Relaxed structures: La4SbSe3

In La4SbSe3, one Se atom in 12 (site 2 of 2) was replaced by S or Cl. All runs used one cell of 32 atoms, in which the atoms and the lattice relaxed.

La4SbSe3 (Pmmm), relaxed in HSE06:
{"group": "Pmmm", "cell": {"a": 4.384, "b": 6.207, "c": 8.76}, "sites": [["La", "1a", 0, 0, 0], ["La", "1c", 0, 0, 0.5], ["La", "2t", 0.5, 0.5, 0.2595], ["Sb", "1e", 0, 0.5, 0], ["Se", "1g", 0, 0.5, 0.5], ["Se", "2s", 0.5, 0, 0.2521]]}

S substituting for Se (site 2 of 2) in La4SbSe3 (Pmmm), 1 in 12, relaxed in r2SCAN:
{"group": "Fmm2", "cell": {"a": 12.451, "b": 17.591, "c": 17.572}, "sites": [["La", "8b", 0.25, 0.25, 0.2546], ["La", "8b", 0.25, 0.25, 0.4953], ["La", "8c", 0, 0.1216, 0.3721], ["La", "8c", 0, 0.122, 0.1283], ["La", "8c", 0, 0.1249, 0.6253], ["La", "8c", 0, 0.1249, 0.8749], ["La", "8d", 0.2439, 0, 0.2548], ["La", "8d", 0.2497, 0, 0.495], ["S", "4a", 0, 0, 0.2512], ["Sb", "16e", 0.25, 0.125, 0.6248], ["Se", "4a", 0, 0, 0.4991], ["Se", "4a", 0, 0, 0.7514], ["Se", "4a", 0, 0, 0.9989], ["Se", "8c", 0, 0.2497, 0.4985], ["Se", "8c", 0, 0.2498, 0.2514], ["Se", "16e", 0.2499, 0.1251, 0.8749]]}

S substituting for Se (site 2 of 2) in La4SbSe3 (Pmmm), 1 in 12, relaxed in PBEsol:
{"group": "Fmm2", "cell": {"a": 12.265, "b": 17.325, "c": 17.316}, "sites": [["La", "8b", 0.25, 0.25, 0.2552], ["La", "8b", 0.25, 0.25, 0.4946], ["La", "8c", 0, 0.1218, 0.3722], ["La", "8c", 0, 0.1219, 0.1284], ["La", "8c", 0, 0.1249, 0.6252], ["La", "8c", 0, 0.125, 0.8749], ["La", "8d", 0.2439, 0, 0.2553], ["La", "8d", 0.2497, 0, 0.4945], ["S", "4a", 0, 0, 0.2511], ["Sb", "16e", 0.25, 0.1251, 0.6248], ["Se", "4a", 0, 0, 0.4994], ["Se", "4a", 0, 0, 0.751], ["Se", "4a", 0, 0, 0.9993], ["Se", "8c", 0, 0.2498, 0.4989], ["Se", "8c", 0, 0.2499, 0.251], ["Se", "16e", 0.2499, 0.125, 0.8749]]}

S substituting for Se (site 2 of 2) in La4SbSe3 (Pmmm), 1 in 12, relaxed in HSE06:
{"group": "Fmm2", "cell": {"a": 12.391, "b": 17.503, "c": 17.489}, "sites": [["La", "8b", 0.25, 0.25, 0.2546], ["La", "8b", 0.25, 0.25, 0.4953], ["La", "8c", 0, 0.1211, 0.3719], ["La", "8c", 0, 0.1218, 0.1286], ["La", "8c", 0, 0.1248, 0.6255], ["La", "8c", 0, 0.125, 0.8748], ["La", "8d", 0.2433, 0, 0.2548], ["La", "8d", 0.2495, 0, 0.495], ["S", "4a", 0, 0, 0.2508], ["Sb", "16e", 0.2499, 0.125, 0.6248], ["Se", "4a", 0, 0, 0.4995], ["Se", "4a", 0, 0, 0.7513], ["Se", "4a", 0, 0, 0.999], ["Se", "8c", 0, 0.2496, 0.4986], ["Se", "8c", 0, 0.2498, 0.2513], ["Se", "16e", 0.2498, 0.1251, 0.8749]]}

Cl substituting for Se (site 2 of 2) in La4SbSe3 (Pmmm), 1 in 12, relaxed in r2SCAN:
{"group": "Fmm2", "cell": {"a": 12.462, "b": 17.609, "c": 17.589}, "sites": [["Cl", "4a", 0, 0, 0.251], ["La", "8b", 0.25, 0.25, 0.2552], ["La", "8b", 0.25, 0.25, 0.4952], ["La", "8c", 0, 0.125, 0.6246], ["La", "8c", 0, 0.1254, 0.8752], ["La", "8c", 0, 0.1279, 0.3777], ["La", "8c", 0, 0.1291, 0.1206], ["La", "8d", 0.2437, 0, 0.7555], ["La", "8d", 0.2499, 0, 0.4951], ["Sb", "16e", 0.2493, 0.1244, 0.1258], ["Se", "4a", 0, 0, 0.4982], ["Se", "4a", 0, 0, 0.7513], ["Se", "4a", 0, 0, 0.9993], ["Se", "8c", 0, 0.2494, 0.2508], ["Se", "8c", 0, 0.2495, 0.4987], ["Se", "16e", 0.2494, 0.1249, 0.375]]}

Cl substituting for Se (site 2 of 2) in La4SbSe3 (Pmmm), 1 in 12, relaxed in PBEsol:
{"group": "Fmm2", "cell": {"a": 12.274, "b": 17.334, "c": 17.326}, "sites": [["Cl", "4a", 0, 0, 0.2503], ["La", "8b", 0.25, 0.25, 0.2558], ["La", "8b", 0.25, 0.25, 0.4947], ["La", "8c", 0, 0.125, 0.6248], ["La", "8c", 0, 0.1254, 0.8751], ["La", "8c", 0, 0.1265, 0.3767], ["La", "8c", 0, 0.1281, 0.1217], ["La", "8d", 0.2458, 0, 0.7561], ["La", "8d", 0.2497, 0, 0.4944], ["Sb", "16e", 0.2494, 0.1245, 0.1256], ["Se", "4a", 0, 0, 0.4989], ["Se", "4a", 0, 0, 0.7511], ["Se", "4a", 0, 0, 0.9995], ["Se", "8c", 0, 0.2493, 0.4989], ["Se", "8c", 0, 0.2495, 0.2506], ["Se", "16e", 0.2496, 0.125, 0.375]]}

Cl substituting for Se (site 2 of 2) in La4SbSe3 (Pmmm), 1 in 12, relaxed in HSE06:
{"group": "Fmm2", "cell": {"a": 12.41, "b": 17.536, "c": 17.513}, "sites": [["Cl", "4a", 0, 0, 0.253], ["La", "8b", 0.25, 0.25, 0.2555], ["La", "8b", 0.25, 0.25, 0.495], ["La", "8c", 0, 0.1254, 0.624], ["La", "8c", 0, 0.1256, 0.8752], ["La", "8c", 0, 0.1306, 0.1187], ["La", "8c", 0, 0.1307, 0.3795], ["La", "8d", 0.2399, 0, 0.7553], ["La", "8d", 0.2496, 0, 0.9954], ["Sb", "16e", 0.2491, 0.1244, 0.126], ["Se", "4a", 0, 0, 0.4972], ["Se", "4a", 0, 0, 0.7509], ["Se", "4a", 0, 0, 0.9995], ["Se", "8c", 0, 0.2493, 0.2503], ["Se", "8c", 0, 0.25, 0.9992], ["Se", "16e", 0.2488, 0.1244, 0.3748]]}
